Relaxed structures: ZrNiBi

Films of ZrNiBi with (110) faces were cut to different thicknesses. Each has the bulk's composition, and bare surfaces. The in-plane lattice was held at the bulk's, and all atoms relaxed.

The (110) surface of ZrNiBi (F-43m), 4.4 Å film, relaxed in r2SCAN:
6
Lattice="6.2406 0 0 0 4.4128 0 0 0 15.1902" pbc="T T F"
Bi 0.009 2.206 6.182
Ni 4.628 0 6.72
Zr 3.164 2.206 6.652
Zr 0.043 0 8.538
Ni 1.508 2.206 8.47
Bi 3.129 0 9.008

The (110) surface of ZrNiBi (F-43m), 4.4 Å film, relaxed in PBEsol:
6
Lattice="6.1946 0 0 0 4.3802 0 0 0 15.1902" pbc="T T F"
Bi 0.021 2.19 6.198
Ni 4.591 0 6.706
Zr 3.131 2.19 6.674
Zr 0.034 0 8.516
Ni 1.494 2.19 8.485
Bi 3.118 0 8.992

The (110) surface of ZrNiBi (F-43m), 4.4 Å film, relaxed in r2SCAN+rVV10:
6
Lattice="6.2162 0 0 0 4.3955 0 0 0 15.1902" pbc="T T F"
Bi 0.013 2.198 6.189
Ni 4.612 0 6.711
Zr 3.146 2.198 6.651
Zr 0.038 0 8.539
Ni 1.504 2.198 8.479
Bi 3.121 0 9.001

The (110) surface of ZrNiBi (F-43m), 6.6 Å film, relaxed in r2SCAN:
9
Lattice="6.2406 0 0 0 4.4128 0 0 0 17.3804" pbc="T T F"
Bi 0.052 2.206 6.278
Ni 4.638 0 6.637
Zr 3.18 2.206 6.589
Bi 3.052 0 8.69
Zr 6.188 0 8.69
Ni 1.542 2.206 8.69
Ni 4.638 0 10.743
Zr 3.18 2.206 10.792
Bi 0.052 2.206 11.103

The (110) surface of ZrNiBi (F-43m), 6.6 Å film, relaxed in PBEsol:
9
Lattice="6.1946 0 0 0 4.3802 0 0 0 17.3804" pbc="T T F"
Bi 0.061 2.19 6.291
Ni 4.611 0 6.643
Zr 3.163 2.19 6.624
Bi 3.017 0 8.69
Zr 6.129 0 8.69
Ni 1.511 2.19 8.69
Ni 4.611 0 10.737
Zr 3.163 2.19 10.756
Bi 0.061 2.19 11.09

The (110) surface of ZrNiBi (F-43m), 6.6 Å film, relaxed in r2SCAN+rVV10:
9
Lattice="6.2162 0 0 0 4.3955 0 0 0 17.3804" pbc="T T F"
Bi 0.053 2.198 6.283
Ni 4.621 0 6.639
Zr 3.164 2.198 6.587
Bi 3.042 0 8.69
Zr 6.165 0 8.69
Ni 1.536 2.198 8.69
Ni 4.621 0 10.741
Zr 3.164 2.198 10.794
Bi 0.053 2.198 11.098

The (110) surface of ZrNiBi (F-43m), 8.8 Å film, relaxed in r2SCAN:
12
Lattice="6.2406 0 0 0 4.4128 0 0 0 19.5706" pbc="T T F"
Bi 0.039 2.206 6.214
Zr 3.174 2.206 6.583
Ni 4.631 0 6.659
Zr 6.237 0 8.609
Ni 1.549 2.206 8.643
Bi 3.092 0 8.751
Bi 6.212 2.206 10.819
Ni 4.67 0 10.927
Zr 3.117 2.206 10.962
Ni 1.511 2.206 12.911
Zr 0.054 0 12.988
Bi 3.159 0 13.356

The (110) surface of ZrNiBi (F-43m), 8.8 Å film, relaxed in PBEsol:
12
Lattice="6.1946 0 0 0 4.3802 0 0 0 19.5706" pbc="T T F"
Bi 0.047 2.19 6.239
Zr 3.155 2.19 6.621
Ni 4.602 0 6.675
Zr 6.185 0 8.625
Ni 1.531 2.19 8.644
Bi 3.064 0 8.764
Bi 6.162 2.19 10.807
Ni 4.628 0 10.927
Zr 3.087 2.19 10.946
Ni 1.504 2.19 12.896
Zr 0.058 0 12.95
Bi 3.144 0 13.332

The (110) surface of ZrNiBi (F-43m), 8.8 Å film, relaxed in r2SCAN+rVV10:
12
Lattice="6.2162 0 0 0 4.3955 0 0 0 19.5706" pbc="T T F"
Bi 0.041 2.198 6.224
Zr 3.158 2.198 6.585
Ni 4.614 0 6.664
Zr 6.212 0 8.614
Ni 1.544 2.198 8.649
Bi 3.08 0 8.753
Bi 6.188 2.198 10.817
Ni 4.652 0 10.922
Zr 3.104 2.198 10.956
Ni 1.506 2.198 12.907
Zr 0.05 0 12.985
Bi 3.149 0 13.347

The (110) surface of ZrNiBi (F-43m), 11.0 Å film, relaxed in r2SCAN:
15
Lattice="6.2406 0 0 0 4.4128 0 0 0 21.7608" pbc="T T F"
Bi 0.049 2.206 6.218
Ni 4.646 0 6.636
Zr 3.18 2.206 6.582
Zr 6.221 0 8.616
Bi 3.081 0 8.699
Ni 1.534 2.206 8.665
Ni 4.682 0 10.88
Bi 0.002 2.206 10.88
Zr 3.139 2.206 10.88
Bi 3.081 0 13.062
Zr 6.221 0 13.145
Ni 1.534 2.206 13.096
Ni 4.646 0 15.125
Zr 3.18 2.206 15.179
Bi 0.049 2.206 15.542

The (110) surface of ZrNiBi (F-43m), 11.0 Å film, relaxed in PBEsol:
15
Lattice="6.1946 0 0 0 4.3802 0 0 0 21.7608" pbc="T T F"
Bi 0.059 2.19 6.251
Zr 3.161 2.19 6.631
Ni 4.615 0 6.658
Zr 6.167 0 8.636
Bi 3.053 0 8.723
Ni 1.514 2.19 8.675
Ni 4.649 0 10.88
Bi 0.006 2.19 10.88
Zr 3.119 2.19 10.88
Bi 3.053 0 13.038
Zr 6.167 0 13.125
Ni 1.514 2.19 13.086
Ni 4.615 0 15.102
Zr 3.161 2.19 15.13
Bi 0.059 2.19 15.51

The (110) surface of ZrNiBi (F-43m), 11.0 Å film, relaxed in r2SCAN+rVV10:
15
Lattice="6.2162 0 0 0 4.3955 0 0 0 21.7608" pbc="T T F"
Bi 0.05 2.198 6.231
Ni 4.628 0 6.645
Zr 3.163 2.198 6.588
Zr 6.197 0 8.625
Bi 3.07 0 8.706
Ni 1.529 2.198 8.673
Ni 4.664 0 10.88
Bi 0.003 2.198 10.88
Zr 3.126 2.198 10.88
Bi 3.07 0 13.055
Zr 6.197 0 13.136
Ni 1.529 2.198 13.088
Ni 4.628 0 15.116
Zr 3.163 2.198 15.173
Bi 0.05 2.198 15.53
